Crystal record: Mg2HgZnSeTe3 (Pmm2)

This crystal was built from Hg3ZnSeTe3 (Pmm2; itself made from HgTe by substitution) by replacing 66.7% of the Hg by Be in an ordered pattern, then replacing Be by Mg.

How was it computed?
We optimised the atoms and lattice with plane-wave PBEsol in VASP, keeping the symmetry. For comparison we relaxed it with the hybrid HSE06 (VASP) and the machine-learned potential PET-OMat-S.

Computing times, on virtual CPUs of a shared Intel Xeon server
Method | k-points | One run
PBEsol (VASP) | 6×3×4 | not given
TASK (GPAW) | 6×3×4 | 4 min on 2 CPUs
B1WC (VASP) | 4×2×3 | not given
HSE06 (VASP) | 4×2×3 | not given
PET-OMat-S | n/a | under 1 s on 1 CPU
One run is the wall time to compute the 8-atom cell from scratch, at fixed geometry with those k-points, plus any analysis of its bands, orbitals and charges, which differs between methods. Semilocal runs correct the energies, forces and stresses of HSE06 (VASP) for a coarse k-mesh, and a single run's time leaves them out.

Spin-orbit coupling is left out of the properties listed below, though the crystal holds Hg and Te. The HSE06 k-mesh is coarse, which can put its gap about 0.05 eV off.

Where are the atoms?
{"space_group": "Pmm2 (No. 25)", "abc_angstrom": [4.42, 8.872, 6.246], "angles": [90, 90, 90], "sites": [["Zn", "1c", 0.5, 0, 0.5021], ["Se", "1b", 0, 0.5, 0.2352], ["Te", "2h", 0.5, 0.2424, 0.7438], ["Te", "1a", 0, 0, 0.2677], ["Mg", "2g", 0, 0.2583, 0.0112], ["Hg", "1d", 0.5, 0.5, 0.4849]]}

What is known of its stability?
At 0 K, PBEsol finds no imaginary vibration at the zone centre.

What does the calculation predict?
Property | PBEsol | HSE06 | PET-OMat-S
Band gap (eV) | 0.89 | 1.77 | n/a
Formation energy (eV/atom) | −0.587 | −0.781 | −0.638
Volume per atom (Å³) | 30.62 | 31.16 | 32.07
Bulk modulus (GPa) | 43 | n/a | 37
Harmonic-mean electron mass (m_e) | 0.098 | n/a | n/a
Harmonic-mean hole mass (m_e) | 0.23 | n/a | n/a

In PBEsol the gap is direct; the valence edge is mainly Te p. TASK in the program GPAW disagrees on the harmonic-mean electron mass, giving 0.215 m_e.